Relaxed structures: AlMo5

Biaxial strain was applied to AlMo5 in the (010) plane. Positive strain is tensile. The atoms and the rest of the lattice relaxed, so that the only stress is the imposed one.

AlMo5 (Cmmm), relaxed in HSEsol:
{"group": "Cmmm", "cell": {"a": 4.379, "b": 9.311, "c": 4.41}, "sites": [["Al", "2a", 0, 0, 0], ["Mo", "2c", 0, 0.5, 0.5], ["Mo", "4i", 0, 0.3254, 0], ["Mo", "4j", 0, 0.1716, 0.5]]}

AlMo5 (Cmmm), -1.5% biaxial strain in the (010) plane, relaxed in r2SCAN:
{"group": "Cmmm", "cell": {"a": 4.361, "b": 9.553, "c": 4.391}, "sites": [["Al", "2a", 0, 0, 0], ["Mo", "2c", 0, 0.5, 0.5], ["Mo", "4i", 0, 0.3266, 0], ["Mo", "4j", 0, 0.1711, 0.5]]}

AlMo5 (Cmmm), -1.5% biaxial strain in the (010) plane, relaxed in PBEsol:
{"group": "Cmmm", "cell": {"a": 4.334, "b": 9.517, "c": 4.354}, "sites": [["Al", "2a", 0, 0, 0], ["Mo", "2c", 0, 0.5, 0.5], ["Mo", "4i", 0, 0.3272, 0], ["Mo", "4j", 0, 0.1712, 0.5]]}

AlMo5 (Cmmm), -1.5% biaxial strain in the (010) plane, relaxed in HSE06:
{"group": "Cmmm", "cell": {"a": 4.338, "b": 9.506, "c": 4.375}, "sites": [["Al", "2a", 0, 0, 0], ["Mo", "2c", 0, 0.5, 0.5], ["Mo", "4i", 0, 0.326, 0], ["Mo", "4j", 0, 0.1714, 0.5]]}

AlMo5 (Cmmm), -1.5% biaxial strain in the (010) plane, relaxed in HSEsol:
{"group": "Cmmm", "cell": {"a": 4.313, "b": 9.456, "c": 4.344}, "sites": [["Al", "2a", 0, 0, 0], ["Mo", "2c", 0, 0.5, 0.5], ["Mo", "4i", 0, 0.3262, 0], ["Mo", "4j", 0, 0.1714, 0.5]]}

AlMo5 (Cmmm), -0.75% biaxial strain in the (010) plane, relaxed in r2SCAN:
{"group": "Cmmm", "cell": {"a": 4.395, "b": 9.474, "c": 4.425}, "sites": [["Al", "2a", 0, 0, 0], ["Mo", "2c", 0, 0.5, 0.5], ["Mo", "4i", 0, 0.3262, 0], ["Mo", "4j", 0, 0.171, 0.5]]}

AlMo5 (Cmmm), -0.75% biaxial strain in the (010) plane, relaxed in PBEsol:
{"group": "Cmmm", "cell": {"a": 4.367, "b": 9.436, "c": 4.387}, "sites": [["Al", "2a", 0, 0, 0], ["Mo", "2c", 0, 0.5, 0.5], ["Mo", "4i", 0, 0.3267, 0], ["Mo", "4j", 0, 0.171, 0.5]]}

AlMo5 (Cmmm), -0.75% biaxial strain in the (010) plane, relaxed in HSE06:
{"group": "Cmmm", "cell": {"a": 4.371, "b": 9.428, "c": 4.408}, "sites": [["Al", "2a", 0, 0, 0], ["Mo", "2c", 0, 0.5, 0.5], ["Mo", "4i", 0, 0.3255, 0], ["Mo", "4j", 0, 0.1716, 0.5]]}

AlMo5 (Cmmm), -0.75% biaxial strain in the (010) plane, relaxed in HSEsol:
{"group": "Cmmm", "cell": {"a": 4.346, "b": 9.38, "c": 4.377}, "sites": [["Al", "2a", 0, 0, 0], ["Mo", "2c", 0, 0.5, 0.5], ["Mo", "4i", 0, 0.3258, 0], ["Mo", "4j", 0, 0.1716, 0.5]]}

AlMo5 (Cmmm), +0.75% biaxial strain in the (010) plane, relaxed in r2SCAN:
{"group": "Cmmm", "cell": {"a": 4.461, "b": 9.332, "c": 4.492}, "sites": [["Al", "2a", 0, 0, 0], ["Mo", "2c", 0, 0.5, 0.5], ["Mo", "4i", 0, 0.3254, 0], ["Mo", "4j", 0, 0.1707, 0.5]]}

AlMo5 (Cmmm), +0.75% biaxial strain in the (010) plane, relaxed in PBEsol:
{"group": "Cmmm", "cell": {"a": 4.433, "b": 9.286, "c": 4.454}, "sites": [["Al", "2a", 0, 0, 0], ["Mo", "2c", 0, 0.5, 0.5], ["Mo", "4i", 0, 0.3258, 0], ["Mo", "4j", 0, 0.1708, 0.5]]}

AlMo5 (Cmmm), +0.75% biaxial strain in the (010) plane, relaxed in HSE06:
{"group": "Cmmm", "cell": {"a": 4.437, "b": 9.298, "c": 4.475}, "sites": [["Al", "2a", 0, 0, 0], ["Mo", "2c", 0, 0.5, 0.5], ["Mo", "4i", 0, 0.3248, 0], ["Mo", "4j", 0, 0.1712, 0.5]]}

AlMo5 (Cmmm), +0.75% biaxial strain in the (010) plane, relaxed in HSEsol:
{"group": "Cmmm", "cell": {"a": 4.412, "b": 9.249, "c": 4.443}, "sites": [["Al", "2a", 0, 0, 0], ["Mo", "2c", 0, 0.5, 0.5], ["Mo", "4i", 0, 0.3251, 0], ["Mo", "4j", 0, 0.1714, 0.5]]}

AlMo5 (Cmmm), +1.5% biaxial strain in the (010) plane, relaxed in r2SCAN:
{"group": "Cmmm", "cell": {"a": 4.494, "b": 9.27, "c": 4.525}, "sites": [["Al", "2a", 0, 0, 0], ["Mo", "2c", 0, 0.5, 0.5], ["Mo", "4i", 0, 0.3251, 0], ["Mo", "4j", 0, 0.1704, 0.5]]}

AlMo5 (Cmmm), +1.5% biaxial strain in the (010) plane, relaxed in PBEsol:
{"group": "Cmmm", "cell": {"a": 4.466, "b": 9.219, "c": 4.487}, "sites": [["Al", "2a", 0, 0, 0], ["Mo", "2c", 0, 0.5, 0.5], ["Mo", "4i", 0, 0.3255, 0], ["Mo", "4j", 0, 0.1705, 0.5]]}

AlMo5 (Cmmm), +1.5% biaxial strain in the (010) plane, relaxed in HSE06:
{"group": "Cmmm", "cell": {"a": 4.47, "b": 9.238, "c": 4.508}, "sites": [["Al", "2a", 0, 0, 0], ["Mo", "2c", 0, 0.5, 0.5], ["Mo", "4i", 0, 0.3245, 0], ["Mo", "4j", 0, 0.1708, 0.5]]}

AlMo5 (Cmmm), +1.5% biaxial strain in the (010) plane, relaxed in HSEsol:
{"group": "Cmmm", "cell": {"a": 4.445, "b": 9.189, "c": 4.477}, "sites": [["Al", "2a", 0, 0, 0], ["Mo", "2c", 0, 0.5, 0.5], ["Mo", "4i", 0, 0.3249, 0], ["Mo", "4j", 0, 0.1711, 0.5]]}

AlMo5 (Cmmm), +1.5% biaxial strain in the (010) plane, other dimensions held, relaxed in r2SCAN:
{"group": "Cmmm", "cell": {"a": 4.494, "b": 9.399, "c": 4.525}, "sites": [["Al", "2a", 0, 0, 0], ["Mo", "2c", 0, 0.5, 0.5], ["Mo", "4i", 0, 0.3249, 0], ["Mo", "4j", 0, 0.1709, 0.5]]}

AlMo5 (Cmmm), +1.5% biaxial strain in the (010) plane, other dimensions held, relaxed in PBEsol:
{"group": "Cmmm", "cell": {"a": 4.466, "b": 9.358, "c": 4.487}, "sites": [["Al", "2a", 0, 0, 0], ["Mo", "2c", 0, 0.5, 0.5], ["Mo", "4i", 0, 0.3254, 0], ["Mo", "4j", 0, 0.1711, 0.5]]}

AlMo5 (Cmmm), +1.5% biaxial strain in the (010) plane, other dimensions held, relaxed in HSE06:
{"group": "Cmmm", "cell": {"a": 4.47, "b": 9.36, "c": 4.508}, "sites": [["Al", "2a", 0, 0, 0], ["Mo", "2c", 0, 0.5, 0.5], ["Mo", "4i", 0, 0.3243, 0], ["Mo", "4j", 0, 0.1713, 0.5]]}

AlMo5 (Cmmm), +1.5% biaxial strain in the (010) plane, other dimensions held, relaxed in HSEsol:
{"group": "Cmmm", "cell": {"a": 4.445, "b": 9.311, "c": 4.477}, "sites": [["Al", "2a", 0, 0, 0], ["Mo", "2c", 0, 0.5, 0.5], ["Mo", "4i", 0, 0.3246, 0], ["Mo", "4j", 0, 0.1715, 0.5]]}
